Computed properties of SnHgSeTe (R3m)

SnHgSeTe was modelled from SnGeSeTe (R3m; itself made from GeSe by substitution) by replacing Ge by Hg.

Method
We optimised the atoms and lattice with plane-wave rVV10 in our DFT code, keeping the symmetry.

Computing times, on virtual CPUs of a shared Intel Xeon (Granite Rapids) server
Method | k-points | One run
rVV10 (our DFT code) | 10×10×10 | 2.8 min on 1 CPU
r2SCAN (VASP) | 10×10×10 | not given
One run is the wall time to compute the 4-atom cell from scratch, at fixed geometry with those k-points, plus any analysis of its bands, orbitals and charges, which differs between methods.

The density of states is a broadened average over interpolated bands, and can be 20% or more from the value at the Fermi level itself. The Fermi velocity is from interpolated bands, which at times puts it 10 to 20% too low. The geometry comes from the rVV10 functional, which tends to make lattice constants too large, by up to about 3%.

Properties
Property | rVV10
Formation energy (eV/atom) | −0.202
Volume per atom (Å³) | 28.92
Density of states at E_F (states/eV per atom) | 0.43
Highest phonon at Γ (cm⁻¹) | 116
Mean Fermi velocity (10⁵ m/s) | 6.9

It has no band gap in rVV10. Local-orbital LDA in the program CP2K disagrees on the volume per atom, giving 25.90 Å³.

Stability
At 0 K, rVV10 finds no imaginary vibration at the zone centre.

Structure
The crystal is trigonal (R3m). Its primitive cell in POSCAR format:
SnHgSeTe
1.0
-4.359 0 0
2.1795 -3.775 0
2.1795 1.2583 7.0301
Hg Se Sn Te
1 1 1 1
Direct
0.9908 0.4954 0.4861
0.5 0.75 0.2499
0.011 0.0055 0.0165
0.4983 0.2491 0.7474